Computed properties of Tl2SnPbS3 (Cm)

Tl2SnPbS3 was derived from Tl2Pb2S3 (C2/m) by replacing 50% of the Pb by Sn in an ordered pattern.

Structure relaxed by r2SCAN in our DFT code. Also run on that structure: the hybrid HSE06 (VASP). Relaxed separately: PBEsol (our DFT code) and r2SCAN+rVV10+SOC (our DFT code).

Computing times, on virtual CPUs of a shared Intel Xeon server
Method | k-points | One run
r2SCAN (our DFT code) | 6×6×4 | 2.6 min on 1 CPU
PBEsol (our DFT code) | 6×6×4 | 98 s on 1 CPU
mBEEF (VASP) | 6×6×4 | not given
r2SCAN+rVV10+SOC (our DFT code) | 6×6×4 | 3.2 min on 2 CPUs
CAM-B3LYP (VASP) | 3×3×2 | not given
HSE06 (VASP) | 3×3×2 | not given
One run is the wall time to compute the 7-atom cell from scratch, at fixed geometry with those k-points, plus any analysis of its bands, orbitals and charges, which differs between methods.

The formation energy's elemental references include the S8 molecule.

Monoclinic, Cm (No. 8), with a = 13.860 Å, b = 4.136 Å, c = 6.925 Å, β = 95.9°
S 2a (0.9909, 0, 0.002), 2a (0.2741, 0, 0.794), 2a (0.7274, 0, 0.224)
Tl 2a (0.1127, 0, 0.385), 2a (0.8862, 0, 0.597)
Sn 2a (0.3757, 0, 0.126)
Pb 2a (0.6331, 0, 0.872)

Sn has 5 S at 2.57 to 3.04 Å; Pb has 5 S at 2.65 to 3.06 Å.

At 0 K, r2SCAN finds a vibration that is very soft or unstable, though PBEsol finds no imaginary vibration at the zone centre.

Band gap (eV): r2SCAN gives 0.55, HSE06 gives 0.72, PBEsol gives 0.00, r2SCAN+rVV10+SOC gives 0.25
Formation energy (eV/atom): r2SCAN gives −0.524, PBEsol gives −0.429, r2SCAN+rVV10+SOC gives −0.493
Volume per atom (Å³): r2SCAN gives 28.20, PBEsol gives 26.41, r2SCAN+rVV10+SOC gives 26.90
Bulk modulus (GPa): PBEsol gives 30
Harmonic-mean electron mass (m_e): r2SCAN gives 0.226
Harmonic-mean hole mass (m_e): r2SCAN gives 0.24
Shear modulus (GPa): PBEsol gives 17
Debye temperature from elasticity (K): PBEsol gives 166